Relaxed structures: Ti

In pure Ti, every Ti atom was replaced by Hf or W. Each began in the structure of Ti, and the atoms and the lattice relaxed within its symmetry.

Hf (P6/mmm), relaxed in PBEsol (our DFT code):
{"group": "P6/mmm", "cell": {"a": 4.919, "c": 3.061}, "sites": [["Hf", "1a", 0, 0, 0], ["Hf", "2d", "1/3", "2/3", 0.5]]}

Hf (P6/mmm), relaxed in AM05 (VASP):
{"group": "P6/mmm", "cell": {"a": 4.913, "c": 3.058}, "sites": [["Hf", "1a", 0, 0, 0], ["Hf", "2d", "1/3", "2/3", 0.5]]}

Hf (P6/mmm), relaxed in r2SCAN (our DFT code):
{"group": "P6/mmm", "cell": {"a": 4.972, "c": 3.09}, "sites": [["Hf", "1a", 0, 0, 0], ["Hf", "2d", "1/3", "2/3", 0.5]]}

W (P6/mmm), unstable to distortion according to a learned potential, relaxed in PBEsol (our DFT code):
{"group": "P6/mmm", "cell": {"a": 4.649, "c": 2.577}, "sites": [["W", "1a", 0, 0, 0], ["W", "2d", "1/3", "2/3", 0.5]]}

W (P6/mmm), unstable to distortion according to a learned potential, relaxed in AM05 (VASP):
{"group": "P6/mmm", "cell": {"a": 4.641, "c": 2.576}, "sites": [["W", "1a", 0, 0, 0], ["W", "2d", "1/3", "2/3", 0.5]]}
